Relaxed structures: F

In pure F, every F atom was replaced by Cl or Br. Each began in the structure of F, and the atoms and the lattice relaxed within its symmetry.

F (C2/m), relaxed in r2SCAN+D3(BJ) (our DFT code) (doubtful):
{"group": "C2/m", "cell": {"a": 5.278, "b": 3.101, "c": 3.92, "beta": 117.47}, "sites": [["F", "4i", 0.1063, 0, 0.1913]]}

F (C2/m), relaxed in rVV10 (Quantum ESPRESSO):
{"group": "C2/m", "cell": {"a": 5.274, "b": 3.104, "c": 3.879, "beta": 119.06}, "sites": [["F", "4i", 0.1112, 0, 0.2046]]}

F (C2/m), relaxed in HSE06+D3(BJ) (our DFT code):
{"group": "C2/m", "cell": {"a": 5.78, "b": 3.493, "c": 4.16, "beta": 118.33}, "sites": [["F", "4i", 0.0958, 0, 0.18]]}

Cl (C2/m), unstable to distortion according to a learned potential, relaxed in r2SCAN+D3(BJ) (our DFT code) (doubtful):
{"group": "C2/m", "cell": {"a": 6.566, "b": 3.866, "c": 4.928, "beta": 116.06}, "sites": [["Cl", "4i", 0.124, 0, 0.2107]]}

Cl (C2/m), unstable to distortion according to a learned potential, relaxed in rVV10 (Quantum ESPRESSO):
{"group": "C2/m", "cell": {"a": 6.491, "b": 3.798, "c": 4.848, "beta": 115.9}, "sites": [["Cl", "4i", 0.1282, 0, 0.2187]]}

Cl (C2/m), unstable to distortion according to a learned potential, relaxed in HSE06+D3(BJ) (our DFT code):
{"group": "C2/m", "cell": {"a": 6.649, "b": 3.983, "c": 5.022, "beta": 116.32}, "sites": [["Cl", "4i", 0.1218, 0, 0.2055]]}

Br (C2/m), unstable to distortion according to a learned potential, relaxed in rVV10 (Quantum ESPRESSO):
{"group": "C2/m", "cell": {"a": 7.105, "b": 3.835, "c": 5.263, "beta": 116.46}, "sites": [["Br", "4i", 0.134, 0, 0.2475]]}

Br (C2/m), unstable to distortion according to a learned potential, relaxed in HSE06+D3(BJ) (our DFT code):
{"group": "C2/m", "cell": {"a": 6.987, "b": 4.091, "c": 5.26, "beta": 115.91}, "sites": [["Br", "4i", 0.1321, 0, 0.226]]}
